Relaxed structures: TiO2

In TiO2, one Ti atom in 9 was replaced by Nb or Hf. All runs used one cell of 27 atoms, in which the atoms and the lattice relaxed.

Nb substituting for Ti in TiO2 (P3121), 1 in 9, spin-polarized, relaxed in PBEsol (VASP):
27
Lattice="-2.8679 -4.9697 6.3214 5.757 -0.0174 6.3173 -2.8921 4.977 6.3161" pbc="T T T"
Ti -1.478 2.49 4.238
O -0.021 2.068 5.226
O 0.05 -2.079 5.299
Nb -1.441 -2.478 6.319
O 1.84 1.047 7.306
O -1.053 -3.963 7.353
O -1.891 -1.064 7.427
O 3.944 -1.023 7.395
Ti 2.851 0.016 8.398
Ti -2.912 0.036 8.521
O 1.067 -3.92 9.379
O 1.793 -1.063 9.405
O -3.954 -1.03 9.539
O 3.832 1.083 9.484
O -0.948 3.844 9.469
O -1.842 1.028 9.588
Ti 1.405 -2.493 10.436
Ti -1.366 2.472 10.568
O 2.879 -2.822 11.516
O -0.023 -2.167 11.486
O 0.031 2.113 11.653
O 2.893 2.841 11.662
Ti -1.442 -2.517 12.566
Ti 1.456 2.502 12.708
O -1.83 -1.08 13.605
O 1.849 1.105 13.801
Ti -2.839 -0.065 14.703

Hf substituting for Ti in TiO2 (P3121), 1 in 9, relaxed in PBEsol (VASP):
27
Lattice="-2.8642 -4.9596 6.3224 5.7642 -0.026 6.3183 -2.9058 4.9797 6.3194" pbc="T T T"
Ti -1.497 2.483 4.252
O -0.026 2.066 5.218
O 0.15 -2.02 5.303
Hf -1.435 -2.459 6.323
O 1.845 1.066 7.294
O -1.055 -4.035 7.379
O 3.94 -1.004 7.38
O -1.925 -0.997 7.49
Ti 2.839 0.021 8.384
Ti -2.932 0.045 8.559
O 1.083 -3.934 9.361
O 1.762 -1.061 9.351
O 3.808 1.072 9.498
O -0.91 3.797 9.459
O -3.997 -1.021 9.566
O -1.859 1.012 9.647
Ti 1.411 -2.494 10.405
Ti -1.357 2.466 10.598
O 2.85 -2.811 11.44
O -0.029 -2.165 11.453
O 0.056 2.084 11.669
O 2.902 2.818 11.698
Ti -1.434 -2.499 12.542
Ti 1.454 2.501 12.735
O -1.808 -1.062 13.573
O 1.832 1.137 13.862
Ti -2.841 -0.069 14.684
